Orthorhombic Li2Cu2NCl from first principles

The starting structure is that of LiCuS (I4/mmm), with S replaced by equal parts of N and Cl in one ordered arrangement.

We optimised the atoms and lattice with plane-wave PBEsol, keeping the symmetry. We then ran the hybrid PBE0 on the result. For comparison we relaxed it with the machine-learned potential PET-MAD-S 1.6 and r2SCAN+D3(BJ).

Computing times, on virtual CPUs of a shared Intel Xeon (Granite Rapids) server
Method | k-points | One run
PBEsol | 7×7×7 | 1.9 min on 1 CPU
r2SCAN+D3(BJ) | 7×7×7 | 2.1 min on 1 CPU
PBE0 | 4×4×4 | 2.9 min on 4 CPUs
PET-MAD-S 1.6 | n/a | under 1 s on 1 CPU
One run is the wall time to compute the 12-atom cell from scratch, at fixed geometry with those k-points, plus any analysis of its bands, orbitals and charges, which differs between methods.

In r2SCAN+D3(BJ), the valence edge lies off the points of symmetry and was only roughly located, which at times puts the hole mass 10% or more off.

data_Li2Cu2NCl
_symmetry_space_group_name_H-M 'Immm'
_symmetry_Int_Tables_number 71
_cell_length_a 3.985
_cell_length_b 8.356
_cell_length_c 11.422
_cell_angle_alpha 90
_cell_angle_beta 90
_cell_angle_gamma 90
loop_
_atom_site_label
_atom_site_fract_x
_atom_site_fract_y
_atom_site_fract_z
Li1 0 0.5 0.1063
Li2 0 0.2035 0.5
N1 0 0.311 0
Cl1 0 0 0.2628
Cu1 0 0.1574 0.1126

At 0 K, PBEsol finds no imaginary vibration at the zone centre, though PET-MAD-S 1.6 finds a vibration that is very soft or unstable.

Property | Method and value
Band gap (eV) | PBEsol gives 1.70, PBE0 gives 3.45, r2SCAN+D3(BJ) gives 1.92
Formation energy (eV/atom) | PBEsol gives −0.393, PET-MAD-S 1.6 gives −0.487, r2SCAN+D3(BJ) gives −0.466
Volume per atom (Å³) | PBEsol gives 15.85, PET-MAD-S 1.6 gives 16.10, r2SCAN+D3(BJ) gives 15.58
Mean static permittivity | PBEsol gives 7.0
Bulk modulus (GPa) | PBEsol gives 34
Harmonic-mean hole mass (m_e) | r2SCAN+D3(BJ) gives 1.47
Long-wavelength refractive index | PBEsol gives 2.26
Shear modulus (GPa) | PBEsol gives 13

In PBEsol the gap is nearly direct; the valence edge is mainly Cu d and N p.